Relaxed structures: NbPtSTe3

In NbPtSTe3, every Pt atom was replaced by Zr, Hf or Re. Each began in the structure of NbPtSTe3, and the atoms and the lattice relaxed within its symmetry.

NbPtSTe3 (P3m1), unstable to distortion according to a learned potential, relaxed in rVV10 (our DFT code):
{"group": "P3m1", "cell": {"a": 3.842, "c": 12.357}, "sites": [["Nb", "1b", "1/3", "2/3", 0.474], ["Pt", "1b", "1/3", "2/3", 0.0108], ["S", "1a", 0, 0, 0.3691], ["Te", "1a", 0, 0, 0.8857], ["Te", "1c", "2/3", "1/3", 0.1363], ["Te", "1c", "2/3", "1/3", 0.624]]}

NbPtSTe3 (P3m1), unstable to distortion according to a learned potential, relaxed in optPBE-vdW (VASP):
{"group": "P3m1", "cell": {"a": 3.81, "c": 12.867}, "sites": [["Nb", "1b", "1/3", "2/3", 0.4728], ["Pt", "1b", "1/3", "2/3", 0.0128], ["S", "1a", 0, 0, 0.3719], ["Te", "1a", 0, 0, 0.8923], ["Te", "1c", "2/3", "1/3", 0.1331], ["Te", "1c", "2/3", "1/3", 0.6171]]}

NbZrSTe3 (P3m1), relaxed in rVV10 (our DFT code):
{"group": "P3m1", "cell": {"a": 3.771, "c": 13.3}, "sites": [["Nb", "1b", "1/3", "2/3", 0.4771], ["S", "1a", 0, 0, 0.3777], ["Te", "1a", 0, 0, 0.8642], ["Te", "1c", "2/3", "1/3", 0.1534], ["Te", "1c", "2/3", "1/3", 0.6189], ["Zr", "1b", "1/3", "2/3", 0.0087]]}

NbZrSTe3 (P3m1), relaxed in optPBE-vdW (VASP):
{"group": "P3m1", "cell": {"a": 3.755, "c": 13.6}, "sites": [["Nb", "1b", "1/3", "2/3", 0.4774], ["S", "1a", 0, 0, 0.3804], ["Te", "1a", 0, 0, 0.8679], ["Te", "1c", "2/3", "1/3", 0.15], ["Te", "1c", "2/3", "1/3", 0.6155], ["Zr", "1b", "1/3", "2/3", 0.0089]]}

NbHfSTe3 (P3m1), relaxed in r2SCAN+rVV10 (our DFT code):
{"group": "P3m1", "cell": {"a": 3.743, "c": 13.205}, "sites": [["Hf", "1b", "1/3", "2/3", 0.009], ["Nb", "1b", "1/3", "2/3", 0.4775], ["S", "1a", 0, 0, 0.3786], ["Te", "1a", 0, 0, 0.8691], ["Te", "1c", "2/3", "1/3", 0.1488], ["Te", "1c", "2/3", "1/3", 0.617]]}

NbHfSTe3 (P3m1), relaxed in rVV10 (our DFT code):
{"group": "P3m1", "cell": {"a": 3.779, "c": 13.251}, "sites": [["Hf", "1b", "1/3", "2/3", 0.0092], ["Nb", "1b", "1/3", "2/3", 0.4767], ["S", "1a", 0, 0, 0.3772], ["Te", "1a", 0, 0, 0.867], ["Te", "1c", "2/3", "1/3", 0.1513], ["Te", "1c", "2/3", "1/3", 0.6188]]}

NbHfSTe3 (P3m1), relaxed in optPBE-vdW (VASP):
{"group": "P3m1", "cell": {"a": 3.765, "c": 13.553}, "sites": [["Hf", "1b", "1/3", "2/3", 0.0094], ["Nb", "1b", "1/3", "2/3", 0.4769], ["S", "1a", 0, 0, 0.3799], ["Te", "1a", 0, 0, 0.8708], ["Te", "1c", "2/3", "1/3", 0.1478], ["Te", "1c", "2/3", "1/3", 0.6152]]}

NbReSTe3 (P3m1), unstable to distortion according to a learned potential, relaxed in r2SCAN+rVV10 (our DFT code):
{"group": "P3m1", "cell": {"a": 3.533, "c": 13.363}, "sites": [["Nb", "1b", "1/3", "2/3", 0.4747], ["Re", "1b", "1/3", "2/3", 0.0129], ["S", "1a", 0, 0, 0.3687], ["Te", "1a", 0, 0, 0.88], ["Te", "1c", "2/3", "1/3", 0.1451], ["Te", "1c", "2/3", "1/3", 0.6186]]}

NbReSTe3 (P3m1), unstable to distortion according to a learned potential, relaxed in rVV10 (our DFT code):
{"group": "P3m1", "cell": {"a": 3.585, "c": 13.406}, "sites": [["Nb", "1b", "1/3", "2/3", 0.4745], ["Re", "1b", "1/3", "2/3", 0.0127], ["S", "1a", 0, 0, 0.368], ["Te", "1a", 0, 0, 0.8769], ["Te", "1c", "2/3", "1/3", 0.1475], ["Te", "1c", "2/3", "1/3", 0.6205]]}

NbReSTe3 (P3m1), unstable to distortion according to a learned potential, relaxed in optPBE-vdW (VASP):
{"group": "P3m1", "cell": {"a": 3.565, "c": 13.669}, "sites": [["Nb", "1b", "1/3", "2/3", 0.4746], ["Re", "1b", "1/3", "2/3", 0.0129], ["S", "1a", 0, 0, 0.3703], ["Te", "1a", 0, 0, 0.8801], ["Te", "1c", "2/3", "1/3", 0.1448], ["Te", "1c", "2/3", "1/3", 0.6172]]}

NbZrSTe3 (P3m1), held on the lattice of NbPtSTe3, relaxed in r2SCAN+rVV10 (our DFT code):
{"group": "P3m1", "cell": {"a": 3.773, "c": 12.54}, "sites": [["Nb", "1b", "1/3", "2/3", 0.4787], ["S", "1a", 0, 0, 0.3767], ["Te", "1a", 0, 0, 0.8594], ["Te", "1c", "2/3", "1/3", 0.155], ["Te", "1c", "2/3", "1/3", 0.6231], ["Zr", "1b", "1/3", "2/3", 0.0072]]}

NbZrSTe3 (P3m1), held on the lattice of NbPtSTe3, relaxed in rVV10 (our DFT code):
{"group": "P3m1", "cell": {"a": 3.842, "c": 12.357}, "sites": [["Nb", "1b", "1/3", "2/3", 0.4776], ["S", "1a", 0, 0, 0.3752], ["Te", "1a", 0, 0, 0.8569], ["Te", "1c", "2/3", "1/3", 0.1576], ["Te", "1c", "2/3", "1/3", 0.6252], ["Zr", "1b", "1/3", "2/3", 0.0074]]}

NbZrSTe3 (P3m1), held on the lattice of NbPtSTe3, relaxed in optPBE-vdW (VASP):
{"group": "P3m1", "cell": {"a": 3.81, "c": 12.864}, "sites": [["Nb", "1b", "1/3", "2/3", 0.4782], ["S", "1a", 0, 0, 0.3784], ["Te", "1a", 0, 0, 0.8615], ["Te", "1c", "2/3", "1/3", 0.1533], ["Te", "1c", "2/3", "1/3", 0.6213], ["Zr", "1b", "1/3", "2/3", 0.0073]]}
